Relaxed structures: Sr2AgAuP2

In Sr2AgAuP2, every Sr atom was replaced by Ca, Ba or Eu. Each began in the structure of Sr2AgAuP2, and the atoms and the lattice relaxed within its symmetry.

Ca2AgAuP2 (P-6m2), held on the lattice of Sr2AgAuP2, relaxed in PBE (VASP):
{"group": "P-6m2", "cell": {"a": 4.395, "c": 8.485}, "sites": [["Ag", "1a", 0, 0, 0], ["Au", "1d", "1/3", "2/3", 0.5], ["Ca", "2i", "2/3", "1/3", 0.2506], ["P", "1b", 0, 0, 0.5], ["P", "1c", "1/3", "2/3", 0]]}
